Relaxed structures: Ca2MgTl4Al2

The Mg and Ca atoms of Ca2MgTl4Al2 were arranged in different patterns on the sites that they share. All patterns used one cell of 18 atoms with 6 of these sites, and the atoms and the lattice relaxed.

Ca2MgTl4Al2 (P-1), relaxed in PBEsol (VASP):
{"group": "P-1", "cell": {"a": 4.839, "b": 6.163, "c": 8.466, "alpha": 77.4, "beta": 73.87, "gamma": 67.54}, "sites": [["Al", "2i", 0.3916, 0.9359, 0.2733], ["Ca", "2i", 0.3274, 0.6635, 0.6794], ["Mg", "1a", 0, 0, 0], ["Tl", "2i", 0.0912, 0.2395, 0.5845], ["Tl", "2i", 0.3245, 0.3262, 0.0221]]}

Ca2MgTl4Al2 (P1), relaxed in PBEsol (VASP):
18
Lattice="5.5867 -2.4688 -0.5826 1.9527 2.4798 7.8506 -5.5931 -7.4193 0.5741" pbc="T T T"
Tl 2.07 -2.473 0.144
Tl -3.52 -4.948 0.723
Al 0.164 -7.416 2.228
Al 0.168 -2.472 2.232
Mg 2.59 -4.932 2.362
Tl 5.123 -2.472 2.805
Mg -2.999 -7.407 2.941
Tl -0.467 -4.947 3.384
Tl 2.376 -2.462 4.331
Tl -3.214 -4.937 4.909
Ca 4.815 0.005 4.925
Ca -0.775 -2.47 5.504
Al 1.62 -4.939 5.556
Al 1.623 0.005 5.56
Tl 5.646 -2.464 7.337
Ca 2.096 -2.464 7.786
Tl 0.056 -4.94 7.916
Ca -3.494 -4.939 8.364

Ca2MgTl4Al2 (P-1), P-1 order with 33% unlike pairs, relaxed in PBEsol (VASP):
{"group": "P-1", "cell": {"a": 6.117, "b": 8.522, "c": 9.288, "alpha": 108.86, "beta": 102.43, "gamma": 90.13}, "sites": [["Al", "2i", 0.2336, 0.7112, 0.1617], ["Al", "2i", 0.2924, 0.2765, 0.3266], ["Ca", "1a", 0, 0, 0], ["Ca", "1f", 0.5, 0, 0.5], ["Ca", "2i", 0.1497, 0.6799, 0.5145], ["Mg", "2i", 0.3472, 0.3384, 0.9931], ["Tl", "2i", 0.0104, 0.0389, 0.6749], ["Tl", "2i", 0.0549, 0.5787, 0.8377], ["Tl", "2i", 0.4268, 0.4215, 0.6627], ["Tl", "2i", 0.4814, 0.9939, 0.8357]]}
